Relaxed structures: InAl2As3

In InAl2As3, every As atom was replaced by P or Sb. Each began in the structure of InAl2As3, and the atoms and the lattice relaxed within its symmetry.

InAl2P3 (Imm2), held on the lattice of InAl2As3, relaxed in r2SCAN (VASP):
{"group": "Imm2", "cell": {"a": 4.107, "b": 12.324, "c": 5.819}, "sites": [["Al", "4d", 0, 0.169, 0.001], ["In", "2b", 0, 0.5, 0.999], ["P", "2a", 0, 0, 0.2216], ["P", "4d", 0, 0.3246, 0.2636]]}
